Relaxed structures: CsRbMgSn

One point defect at a time was put into CsRbMgSn: Mg vacancy; Mg-on-Sn antisite (site 1 of 2). The perfect cell has 32 atoms. Its lattice was held, and the atoms relaxed.

CsRbMgSn (Amm2), relaxed in HSE06:
{"group": "Amm2", "cell": {"a": 6.835, "b": 11.896, "c": 9.094}, "sites": [["Cs", "4d", 0, 0.1685, 0.9969], ["Mg", "4c", 0.2492, 0, 0.3644], ["Rb", "4e", 0.5, 0.1692, 0.7205], ["Sn", "2a", 0, 0, 0.6072], ["Sn", "2b", 0.5, 0, 0.122]]}

CsRbMgSn (Amm2), relaxed in PBEsol:
{"group": "Amm2", "cell": {"a": 6.707, "b": 11.659, "c": 8.946}, "sites": [["Cs", "4d", 0, 0.1687, 0.997], ["Mg", "4c", 0.2492, 0, 0.364], ["Rb", "4e", 0.5, 0.1701, 0.7213], ["Sn", "2a", 0, 0, 0.6129], ["Sn", "2b", 0.5, 0, 0.1154]]}

CsRbMgSn (Amm2), relaxed in r2SCAN+D3(BJ):
{"group": "Amm2", "cell": {"a": 6.735, "b": 11.766, "c": 9.01}, "sites": [["Cs", "4d", 0, 0.1683, 0.9942], ["Mg", "4c", 0.2496, 0, 0.3642], ["Rb", "4e", 0.5, 0.1689, 0.724], ["Sn", "2a", 0, 0, 0.6085], ["Sn", "2b", 0.5, 0, 0.1196]]}

A neutral Mg vacancy in CsRbMgSn (Amm2), 32-atom cell, spin-polarized, relaxed in HSE06:
31
Lattice="-6.835 0 9.0942 -6.835 0 -9.0942 0 -11.8957 0" pbc="T T T"
Cs -6.824 -9.893 -9.076
Cs -6.824 -2.002 -9.076
Sn -6.863 0 -5.538
Cs -6.837 -8.036 -4.492
Cs -6.837 -3.859 -4.492
Mg -8.594 0 -3.345
Rb -10.273 -7.95 -1.988
Rb -3.375 -7.971 -1.983
Rb -10.273 -3.946 -1.988
Rb -3.375 -3.924 -1.983
Sn -10.275 0 -1.135
Sn -6.833 -5.948 -0.955
Sn -3.339 0 -1.01
Cs -6.794 -9.932 -0.077
Cs -6.794 -1.964 -0.077
Mg -5.106 -5.948 1.245
Mg -1.675 -5.948 1.248
Mg -11.978 -5.948 1.253
Mg -8.553 -5.948 1.251
Rb -3.491 -9.898 2.482
Rb -3.491 -1.997 2.482
Rb -10.233 -9.923 2.593
Rb -10.233 -1.973 2.593
Sn -10.275 -5.948 3.466
Sn -3.384 -5.948 3.455
Sn -6.897 0 3.546
Cs -6.825 -7.959 4.568
Cs -6.825 -3.937 4.568
Mg -5.151 0 5.734
Mg -8.545 0 5.813
Sn -6.82 -5.948 8.121

A neutral Mg vacancy in CsRbMgSn (Amm2), 32-atom cell, spin-polarized, relaxed in PBEsol (doubtful):
31
Lattice="-6.7066 0 8.9455 -6.7066 0 -8.9455 0 -11.6594 0" pbc="T T T"
Cs -6.71 -9.679 -8.928
Cs -6.71 -1.98 -8.928
Sn -6.58 0 -5.393
Cs -6.691 -7.835 -4.419
Cs -6.691 -3.825 -4.419
Mg -8.411 0 -3.286
Rb -10.064 -7.811 -1.968
Rb -3.347 -7.826 -1.982
Rb -10.064 -3.849 -1.968
Rb -3.347 -3.834 -1.982
Sn -10.077 0 -1.054
Sn -3.427 0 -1.094
Sn -6.702 -5.83 -0.997
Cs -6.691 -9.717 -0.046
Cs -6.691 -1.942 -0.046
Mg -11.736 -5.83 1.232
Mg -8.378 -5.83 1.231
Mg -5.022 -5.83 1.226
Mg -1.658 -5.83 1.225
Rb -10.055 -9.704 2.546
Rb -3.4 -9.669 2.483
Rb -10.055 -1.956 2.546
Rb -3.4 -1.99 2.483
Sn -6.73 0 3.434
Sn -10.063 -5.83 3.458
Sn -3.337 -5.83 3.452
Cs -6.702 -7.804 4.499
Cs -6.702 -3.855 4.499
Mg -8.389 0 5.684
Mg -5.057 0 5.661
Sn -6.688 -5.83 7.939

A neutral Mg vacancy in CsRbMgSn (Amm2), 32-atom cell, spin-polarized, relaxed in r2SCAN:
31
Lattice="-6.801 0 9.0872 -6.801 0 -9.0872 0 -11.8719 0" pbc="T T T"
Cs -6.796 -9.88 -9.047
Cs -6.796 -1.991 -9.047
Sn -6.819 0 -5.515
Cs -6.797 -8.022 -4.47
Cs -6.797 -3.85 -4.47
Mg -8.566 0 -3.344
Rb -10.222 -7.928 -2.005
Rb -3.358 -7.948 -2.005
Rb -10.222 -3.944 -2.005
Rb -3.358 -3.924 -2.005
Sn -10.23 0 -1.131
Sn -6.797 -5.936 -0.951
Sn -3.316 0 -1.016
Cs -6.752 -9.922 -0.073
Cs -6.752 -1.95 -0.073
Mg -8.511 -5.936 1.249
Mg -5.077 -5.936 1.244
Mg -1.668 -5.936 1.25
Mg -11.916 -5.936 1.254
Rb -3.477 -9.88 2.469
Rb -3.477 -1.992 2.469
Rb -10.187 -9.909 2.572
Rb -10.187 -1.963 2.572
Sn -10.221 -5.936 3.465
Sn -3.368 -5.936 3.455
Sn -6.859 0 3.539
Cs -6.792 -7.936 4.584
Cs -6.792 -3.935 4.584
Mg -5.128 0 5.728
Mg -8.503 0 5.8
Sn -6.786 -5.936 8.12

A neutral Mg vacancy in CsRbMgSn (Amm2), 32-atom cell, spin-polarized, relaxed in r2SCAN+D3(BJ):
31
Lattice="-6.7354 0 9.0097 -6.7354 0 -9.0097 0 -11.7663 0" pbc="T T T"
Cs -6.739 -9.79 -8.964
Cs -6.739 -1.977 -8.964
Sn -6.719 0 -5.456
Cs -6.725 -7.96 -4.422
Cs -6.725 -3.806 -4.422
Mg -8.475 0 -3.305
Rb -10.123 -7.859 -1.997
Rb -3.332 -7.881 -2.003
Rb -10.123 -3.908 -1.997
Rb -3.332 -3.885 -2.003
Sn -10.135 0 -1.1
Sn -6.73 -5.883 -0.957
Sn -3.299 0 -1.008
Cs -6.686 -9.829 -0.068
Cs -6.686 -1.937 -0.068
Mg -11.802 -5.883 1.246
Mg -8.429 -5.883 1.241
Mg -5.026 -5.883 1.238
Mg -1.653 -5.883 1.244
Rb -3.44 -9.787 2.447
Rb -3.44 -1.979 2.447
Rb -10.089 -9.816 2.53
Rb -10.089 -1.951 2.53
Sn -10.123 -5.883 3.456
Sn -3.334 -5.883 3.451
Sn -6.788 0 3.488
Cs -6.728 -7.871 4.552
Cs -6.728 -3.896 4.552
Mg -8.437 0 5.734
Mg -5.08 0 5.682
Sn -6.723 -5.883 8.037

A neutral Mg-on-Sn antisite (site 1 of 2) in CsRbMgSn (Amm2), 32-atom cell, spin-polarized, relaxed in HSE06:
{"group": "Amm2", "cell": {"a": 11.896, "b": 13.67, "c": 18.188}, "sites": [["Cs", "4c", 0.1681, 0, 0.5017], ["Cs", "4c", 0.1724, 0, 0.9938], ["Cs", "4c", 0.3319, 0, 0.7521], ["Cs", "4c", 0.3325, 0, 0.2521], ["Mg", "2a", 0, 0, 0.1918], ["Mg", "4d", 0, 0.117, 0.3299], ["Mg", "4d", 0, 0.1279, 0.8168], ["Mg", "4e", 0.5, 0.1242, 0.0671], ["Mg", "4e", 0.5, 0.1248, 0.5676], ["Rb", "8f", 0.1715, 0.2425, 0.6378], ["Rb", "8f", 0.3299, 0.2486, 0.3891], ["Sn", "2a", 0, 0, 0.6967], ["Sn", "2b", 0.5, 0, 0.4463], ["Sn", "2b", 0.5, 0, 0.9454], ["Sn", "4d", 0, 0.2437, 0.9433], ["Sn", "4e", 0.5, 0.2495, 0.1887]]}

A neutral Mg-on-Sn antisite (site 1 of 2) in CsRbMgSn (Amm2), 32-atom cell, spin-polarized, relaxed in PBEsol:
{"group": "Amm2", "cell": {"a": 11.659, "b": 13.413, "c": 17.891}, "sites": [["Cs", "4c", 0.1678, 0, 0.5012], ["Cs", "4c", 0.1734, 0, 0.994], ["Cs", "4c", 0.3294, 0, 0.2522], ["Cs", "4c", 0.3321, 0, 0.7518], ["Mg", "2a", 0, 0, 0.1884], ["Mg", "4d", 0, 0.1243, 0.3261], ["Mg", "4d", 0, 0.1286, 0.8173], ["Mg", "4e", 0.5, 0.1245, 0.0671], ["Mg", "4e", 0.5, 0.1257, 0.5676], ["Rb", "8f", 0.1725, 0.241, 0.6383], ["Rb", "8f", 0.33, 0.2492, 0.3891], ["Sn", "2a", 0, 0, 0.6948], ["Sn", "2b", 0.5, 0, 0.4434], ["Sn", "2b", 0.5, 0, 0.9423], ["Sn", "4d", 0, 0.2445, 0.948], ["Sn", "4e", 0.5, 0.2488, 0.1924]]}

A neutral Mg-on-Sn antisite (site 1 of 2) in CsRbMgSn (Amm2), 32-atom cell, spin-polarized, relaxed in r2SCAN:
{"group": "Amm2", "cell": {"a": 11.872, "b": 13.602, "c": 18.174}, "sites": [["Cs", "4c", 0.1676, 0, 0.503], ["Cs", "4c", 0.1719, 0, 0.9944], ["Cs", "4c", 0.3324, 0, 0.7531], ["Cs", "4c", 0.3329, 0, 0.253], ["Mg", "2a", 0, 0, 0.1923], ["Mg", "4d", 0, 0.1174, 0.3292], ["Mg", "4d", 0, 0.1285, 0.8167], ["Mg", "4e", 0.5, 0.1245, 0.0671], ["Mg", "4e", 0.5, 0.1249, 0.5676], ["Rb", "8f", 0.1712, 0.2423, 0.6369], ["Rb", "8f", 0.3304, 0.2485, 0.388], ["Sn", "2a", 0, 0, 0.6972], ["Sn", "2b", 0.5, 0, 0.4465], ["Sn", "2b", 0.5, 0, 0.9457], ["Sn", "4d", 0, 0.2442, 0.9433], ["Sn", "4e", 0.5, 0.2497, 0.1888]]}

A neutral Mg-on-Sn antisite (site 1 of 2) in CsRbMgSn (Amm2), 32-atom cell, spin-polarized, relaxed in r2SCAN+D3(BJ):
{"group": "Amm2", "cell": {"a": 11.766, "b": 13.471, "c": 18.019}, "sites": [["Cs", "4c", 0.1678, 0, 0.503], ["Cs", "4c", 0.1724, 0, 0.9952], ["Cs", "4c", 0.3319, 0, 0.2533], ["Cs", "4c", 0.332, 0, 0.7534], ["Mg", "2a", 0, 0, 0.1916], ["Mg", "4d", 0, 0.1177, 0.329], ["Mg", "4d", 0, 0.1285, 0.8168], ["Mg", "4e", 0.5, 0.1245, 0.0673], ["Mg", "4e", 0.5, 0.125, 0.5677], ["Rb", "8f", 0.1714, 0.2423, 0.6365], ["Rb", "8f", 0.3303, 0.2486, 0.3874], ["Sn", "2a", 0, 0, 0.6962], ["Sn", "2b", 0.5, 0, 0.4456], ["Sn", "2b", 0.5, 0, 0.9449], ["Sn", "4d", 0, 0.2439, 0.9444], ["Sn", "4e", 0.5, 0.2497, 0.1899]]}
